YSc2In3N6 (P-3m1)

YSc2In3N6 was derived from YSc2Al3N6 (P-3m1; itself made from ScN by substitution) by replacing Al by In.

Structure relaxed by r2SCAN in our DFT code. Also run on that structure: the hybrid HSE06 (our DFT code).

Computing times, on virtual CPUs of a shared AMD EPYC server
Method | k-points | One run
r2SCAN (our DFT code) | 9×9×2 | 32 s on 1 CPU
r2SCAN+rVV10 (our DFT code) | 9×9×2 | 20 s on 1 CPU
rMS-RPBEl (VASP) | 9×9×2 | not given
HSE06 (our DFT code) | 5×5×1 | 29 s on 1 CPU
RS-DDH (our DFT code) | 5×5×1 | 35 s on 1 CPU
One run is the wall time to compute the 12-atom cell from scratch, at fixed geometry with those k-points, plus any analysis of its bands, orbitals and charges, which differs between methods. One run of RS-DDH (our DFT code) leaves out the run for its permittivity.

For the thermal conductivity, force constants were fitted to randomly displaced supercells, with k-meshes of their own, for the phonons' Boltzmann equation with three-phonon, four-phonon and isotope scattering. The crystal is perfect, ordered and at its 0 K volume, and conduction and scattering by electrons are left out. With r2SCAN or PBEsol, half of about 90 measured crystals came within a fifth and nine in ten within a factor of 2, not counting the softest and most anharmonic, for which no value is given. Heat that tunnels between modes is added, by Wigner's formula. A random alloy can conduct several times less than an ordered one, and tens of times less if its masses differ widely. A learned potential lacks long-range dipole forces, and is typically 10 to 25% from DFT.

Property | r2SCAN | HSE06
Band gap (eV) | 1.11 | 1.73
Formation energy (eV/atom) | −0.998 | n/a
Volume per atom (Å³) | 12.53 | n/a
Mean lattice thermal conductivity at 300 K (W/(m K)) | 8.54 | n/a

In r2SCAN the gap is indirect; the valence edge is mainly N p; the conduction edge is mainly Sc d and Y d. rMS-RPBEl in the program VASP disagrees on the formation energy, giving −0.640 eV/atom. The machine-learned potential PET-OMat-S disagrees on the mean lattice thermal conductivity at 300 K, giving 5.57 W/(m K).

At 0 K, r2SCAN finds no imaginary vibration at the zone centre.

The crystal is trigonal (P-3m1). Its primitive cell in extended XYZ format, in Å:
12
Lattice="3.2928 0 0 -1.6464 2.8516 0 0 0 16.0173" pbc="T T T"
N 1.646 0.951 1.346
N 0 0 4.045
N 0 1.901 6.566
N 1.646 0.951 9.452
N 0 0 11.972
N 0 1.901 14.671
In 0 0 0
In 0 1.901 2.691
In 1.646 0.951 13.326
Sc 1.646 0.951 5.275
Sc 0 1.901 10.742
Y 0 0 8.009